Relaxed structures: ZnIn2MnO6

In ZnIn2MnO6, one In atom in 8 (site 1 of 2) was replaced by Si, Ge or Pb. All runs used one cell of 40 atoms, in which the atoms and the lattice relaxed.

ZnIn2MnO6 (R3), spin-polarized, relaxed in r2SCAN:
{"group": "R3", "cell": {"a": 5.263, "c": 13.856}, "sites": [["In", "3a", 0, 0, 0.2212], ["In", "3a", 0, 0, 0.7286], ["Mn", "3a", 0, 0, 0.5172], ["O", "9b", 0.0223, 0.2954, 0.6072], ["O", "9b", 0.0489, 0.7105, 0.1139], ["Zn", "3a", 0, 0, 0.0008]]}

ZnIn2MnO6 (R3), spin-polarized, relaxed in PBEsol:
{"group": "R3", "cell": {"a": 5.26, "c": 13.796}, "sites": [["In", "3a", 0, 0, 0.2221], ["In", "3a", 0, 0, 0.7293], ["Mn", "3a", 0, 0, 0.5169], ["O", "9b", 0.0233, 0.2951, 0.6071], ["O", "9b", 0.0508, 0.7119, 0.1137], ["Zn", "3a", 0, 0, 0.0007]]}

ZnIn2MnO6 (R3), spin-polarized, relaxed in r2SCAN+rVV10:
{"group": "R3", "cell": {"a": 5.252, "c": 13.765}, "sites": [["In", "3a", 0, 0, 0.2222], ["In", "3a", 0, 0, 0.7293], ["Mn", "3a", 0, 0, 0.5169], ["O", "9b", 0.0237, 0.296, 0.607], ["O", "9b", 0.0496, 0.712, 0.1133], ["Zn", "3a", 0, 0, 0.0017]]}

ZnIn2MnO6 (R3), spin-polarized, relaxed in HSE06:
{"group": "R3", "cell": {"a": 5.254, "c": 13.912}, "sites": [["In", "3a", 0, 0, 0.2717], ["In", "3a", 0, 0, 0.7805], ["Mn", "3a", 0, 0, 0.482], ["O", "9b", 0.0071, 0.6263, 0.2183], ["O", "9b", 0.0596, 0.374, 0.0595], ["Zn", "3a", 0, 0, 0.0012]]}

Si substituting for In (site 1 of 2) in ZnIn2MnO6 (R3), 1 in 8, spin-polarized, relaxed in r2SCAN:
{"group": "R3", "cell": {"a": 10.463, "c": 13.762}, "sites": [["In", "3a", 0, 0, 0.7819], ["In", "9b", 0.0007, 0.4984, 0.2731], ["In", "9b", 0.0014, 0.5003, 0.7777], ["Mn", "3a", 0, 0, 0.4793], ["Mn", "9b", 0.1654, 0.8268, 0.8191], ["O", "9b", 0.0001, 0.1528, 0.2259], ["O", "9b", 0.003, 0.8689, 0.3805], ["O", "9b", 0.0059, 0.6883, 0.2182], ["O", "9b", 0.0116, 0.362, 0.3955], ["O", "9b", 0.0151, 0.8206, 0.7259], ["O", "9b", 0.0301, 0.1748, 0.8903], ["O", "9b", 0.1658, 0.0211, 0.5485], ["O", "9b", 0.1756, 0.6961, 0.7243], ["Si", "3a", 0, 0, 0.2824], ["Zn", "3a", 0, 0, 0.0023], ["Zn", "9b", 0.0052, 0.5041, 0.9972]]}

Si substituting for In (site 1 of 2) in ZnIn2MnO6 (R3), 1 in 8, spin-polarized, relaxed in PBEsol:
{"group": "R3", "cell": {"a": 10.45, "c": 13.606}, "sites": [["In", "3a", 0, 0, 0.7846], ["In", "9b", 0.1645, 0.3334, 0.6038], ["In", "9b", 0.1664, 0.3343, 0.108], ["Mn", "3a", 0, 0, 0.4798], ["Mn", "9b", 0.1655, 0.8252, 0.8189], ["O", "9b", 0.0065, 0.6908, 0.218], ["O", "9b", 0.0075, 0.8714, 0.3796], ["O", "9b", 0.0131, 0.3641, 0.3968], ["O", "9b", 0.0187, 0.8213, 0.7295], ["O", "9b", 0.0335, 0.1776, 0.8922], ["O", "9b", 0.1574, 0.0065, 0.2232], ["O", "9b", 0.1666, 0.024, 0.5506], ["O", "9b", 0.1744, 0.6958, 0.723], ["Si", "3a", 0, 0, 0.2818], ["Zn", "3a", 0, 0, 0.0052], ["Zn", "9b", 0.0007, 0.5023, 0.9974]]}

Ge substituting for In (site 1 of 2) in ZnIn2MnO6 (R3), 1 in 8, spin-polarized, relaxed in r2SCAN:
{"group": "R3", "cell": {"a": 10.491, "c": 13.815}, "sites": [["Ge", "3a", 0, 0, 0.2811], ["In", "3a", 0, 0, 0.7818], ["In", "9b", 0.0005, 0.5001, 0.7778], ["In", "9b", 0.165, 0.3337, 0.6059], ["Mn", "3a", 0, 0, 0.4824], ["Mn", "9b", 0.1649, 0.828, 0.8177], ["O", "9b", 0.0038, 0.6874, 0.2177], ["O", "9b", 0.0072, 0.8669, 0.3836], ["O", "9b", 0.0108, 0.362, 0.3951], ["O", "9b", 0.0171, 0.822, 0.726], ["O", "9b", 0.0292, 0.1735, 0.8891], ["O", "9b", 0.1643, 0.0012, 0.2235], ["O", "9b", 0.1685, 0.0231, 0.5513], ["O", "9b", 0.1757, 0.696, 0.7245], ["Zn", "3a", 0, 0, 0.0019], ["Zn", "9b", 0.001, 0.5012, 0.997]]}

Ge substituting for In (site 1 of 2) in ZnIn2MnO6 (R3), 1 in 8, spin-polarized, relaxed in PBEsol:
{"group": "R3", "cell": {"a": 10.48, "c": 13.683}, "sites": [["Ge", "3a", 0, 0, 0.2793], ["In", "3a", 0, 0, 0.7827], ["In", "9b", 0.0002, 0.4993, 0.7761], ["In", "9b", 0.1653, 0.3339, 0.6039], ["Mn", "3a", 0, 0, 0.4815], ["Mn", "9b", 0.1648, 0.8273, 0.8175], ["O", "9b", 0.0039, 0.6903, 0.2185], ["O", "9b", 0.0089, 0.8686, 0.3843], ["O", "9b", 0.0125, 0.364, 0.3955], ["O", "9b", 0.0191, 0.8218, 0.7282], ["O", "9b", 0.031, 0.175, 0.8901], ["O", "9b", 0.1659, 0.0236, 0.5513], ["O", "9b", 0.1689, 0.4974, 0.8887], ["O", "9b", 0.1757, 0.6963, 0.7239], ["Zn", "3a", 0, 0, 0.0026], ["Zn", "9b", 0.1657, 0.8317, 0.3315]]}

Pb substituting for In (site 1 of 2) in ZnIn2MnO6 (R3), 1 in 8, spin-polarized, relaxed in r2SCAN:
{"group": "R3", "cell": {"a": 10.574, "c": 13.861}, "sites": [["In", "3a", 0, 0, 0.7768], ["In", "9b", 0.1666, 0.3334, 0.6045], ["In", "9b", 0.1671, 0.8322, 0.112], ["Mn", "3a", 0, 0, 0.4824], ["Mn", "9b", 0.0033, 0.5002, 0.4828], ["O", "9b", 0.0106, 0.3638, 0.3918], ["O", "9b", 0.0134, 0.8637, 0.3944], ["O", "9b", 0.0197, 0.8228, 0.7251], ["O", "9b", 0.0215, 0.165, 0.885], ["O", "9b", 0.0256, 0.6709, 0.8866], ["O", "9b", 0.1283, 0.4577, 0.8878], ["O", "9b", 0.163, 0.0215, 0.5527], ["O", "9b", 0.1794, 0.697, 0.7293], ["Pb", "3a", 0, 0, 0.2607], ["Zn", "3a", 0, 0, 0.9978], ["Zn", "9b", 0.1674, 0.3354, 0.3338]]}

Pb substituting for In (site 1 of 2) in ZnIn2MnO6 (R3), 1 in 8, spin-polarized, relaxed in PBEsol:
{"group": "R3", "cell": {"a": 10.565, "c": 13.797}, "sites": [["In", "3a", 0, 0, 0.7758], ["In", "9b", 0.1667, 0.8332, 0.6039], ["In", "9b", 0.167, 0.832, 0.1111], ["Mn", "3a", 0, 0, 0.4825], ["Mn", "9b", 0.0029, 0.4999, 0.4833], ["O", "9b", 0.0108, 0.3641, 0.3917], ["O", "9b", 0.0142, 0.8647, 0.3945], ["O", "9b", 0.0201, 0.8225, 0.7252], ["O", "9b", 0.0223, 0.1651, 0.8853], ["O", "9b", 0.0267, 0.6711, 0.8869], ["O", "9b", 0.1283, 0.4564, 0.8879], ["O", "9b", 0.163, 0.0224, 0.553], ["O", "9b", 0.18, 0.6975, 0.7297], ["Pb", "3a", 0, 0, 0.26], ["Zn", "3a", 0, 0, 0.9976], ["Zn", "9b", 0.1677, 0.3359, 0.334]]}

Pb substituting for In (site 1 of 2) in ZnIn2MnO6 (R3), 1 in 8, spin-polarized, relaxed in r2SCAN+rVV10:
{"group": "R3", "cell": {"a": 10.552, "c": 13.76}, "sites": [["In", "3a", 0, 0, 0.7757], ["In", "9b", 0.1665, 0.3334, 0.6038], ["In", "9b", 0.1672, 0.8323, 0.1108], ["Mn", "3a", 0, 0, 0.4824], ["Mn", "9b", 0.0032, 0.5003, 0.4832], ["O", "9b", 0.0114, 0.3643, 0.392], ["O", "9b", 0.0139, 0.8641, 0.3943], ["O", "9b", 0.0194, 0.8222, 0.7254], ["O", "9b", 0.0219, 0.1646, 0.8857], ["O", "9b", 0.0258, 0.6704, 0.8873], ["O", "9b", 0.1278, 0.4573, 0.8886], ["O", "9b", 0.1633, 0.0222, 0.5532], ["O", "9b", 0.1801, 0.6973, 0.7296], ["Pb", "3a", 0, 0, 0.2594], ["Zn", "3a", 0, 0, 0.997], ["Zn", "9b", 0.1676, 0.3354, 0.3329]]}

Pb substituting for In (site 1 of 2) in ZnIn2MnO6 (R3), 1 in 8, spin-polarized, relaxed in HSE06:
{"group": "R3", "cell": {"a": 10.554, "c": 13.929}, "sites": [["In", "3a", 0, 0, 0.7786], ["In", "9b", 0.1666, 0.3334, 0.6048], ["In", "9b", 0.167, 0.8322, 0.1138], ["Mn", "3a", 0, 0, 0.482], ["Mn", "9b", 0.0032, 0.5003, 0.4818], ["O", "9b", 0.0089, 0.3634, 0.3918], ["O", "9b", 0.0113, 0.8631, 0.3945], ["O", "9b", 0.0209, 0.8245, 0.7251], ["O", "9b", 0.0209, 0.1663, 0.8837], ["O", "9b", 0.0248, 0.6721, 0.8853], ["O", "9b", 0.1305, 0.4593, 0.8866], ["O", "9b", 0.1619, 0.0197, 0.5516], ["O", "9b", 0.1776, 0.6967, 0.7291], ["Pb", "3a", 0, 0, 0.2621], ["Zn", "3a", 0, 0, 0.9999], ["Zn", "9b", 0.1671, 0.3351, 0.336]]}
